Crystal record: CrGaF6 (P3)

CrGaF6 was modelled from CrAlF6 (R-3) by replacing Al by Ga, then rearranging the Ga and Cr atoms into a pattern of space group P3.

How was it computed?
The geometry is from HSE06 (VASP, 520 eV cutoff) under symmetry constraints. Values from r2SCAN (VASP) and the machine-learned potential MACE-MPA-0 follow a separate relaxation.

Computing times, on virtual CPUs of a shared AMD EPYC server
Method | k-points | One run
HSE06 (VASP) | 3×3×1 | not given
r2SCAN (VASP) | 5×5×2 | not given
MACE-MPA-0 | n/a | under 1 s on 1 CPU
PBEsol+DMFT (w2dynamics) | 8×8×2 | 11 min on 16 CPUs
One run is the wall time to compute the 24-atom cell from scratch, at fixed geometry with those k-points, plus any analysis of its bands, orbitals and charges, which differs between methods. Semilocal runs correct the energies, forces and stresses of HSE06 (VASP) for a coarse k-mesh, and a single run's time leaves them out. DMFT's k-points and times are for primitive cells, which can have fewer atoms, and one run covers its bands and all the iterations of its loop.

The HSE06 k-mesh is coarse, which can put its gap about 0.1 eV off. Bulk CrGaF6 (P3 order) was computed with parallel spins. At its relaxed geometry under PBEsol, one antiparallel start ends within 15 meV per magnetic atom, so the true order is left open.

Where are the atoms?
The crystal is trigonal, P3 (No. 143), with a = 5.083 Å, c = 13.176 Å. Its sites are F 3d (0.3333, 0.0673, 0.4163), 3d (0.3952, 0.0001, 0.7496), 3d (0.0648, 0.3318, 0.0829), 3d (0.2672, 0.3320, 0.5821), 3d (0.3320, 0.2677, 0.9171), 3d (0.6013, 0.0013, 0.2506); Ga 1a (0, 0, 0.9999), 1c (2/3, 1/3, 0.3335), 1a (0, 0, 0.4991); Cr 1b (1/3, 2/3, 0.6659), 1c (2/3, 1/3, 0.8333), 1b (1/3, 2/3, 0.1667).

What is known of its stability?
At 0 K, MACE-MPA-0 finds no imaginary vibration at the zone centre.

What does the calculation predict?
Property | Method and value
Band gap (eV) | HSE06 gives 4.98, r2SCAN gives 2.78
Formation energy (eV/atom) | HSE06 gives −2.909, r2SCAN gives −2.983
Spin moment per atom (μB) | HSE06 gives 0.38, r2SCAN gives 0.37
Volume per atom (Å³) | HSE06 gives 12.29, r2SCAN gives 11.56, MACE-MPA-0 gives 12.82

PBEsol in the program GPAW disagrees on the band gap, giving 1.50 eV. Dynamical mean-field theory (PBEsol+DMFT in w2dynamics; U = 5.7 eV and J = 0.7 eV on Cr d; a static U of 12 eV on F p) describes the paramagnet at 600 K. Such results depend on U and J, and a gap is typically 0.6 eV off. The paramagnet is an insulator, whose states are 88% Cr d just below the gap and 91% just above. It has a gap of about 4.2 eV and unscreened d moments of up to 2.9 μB.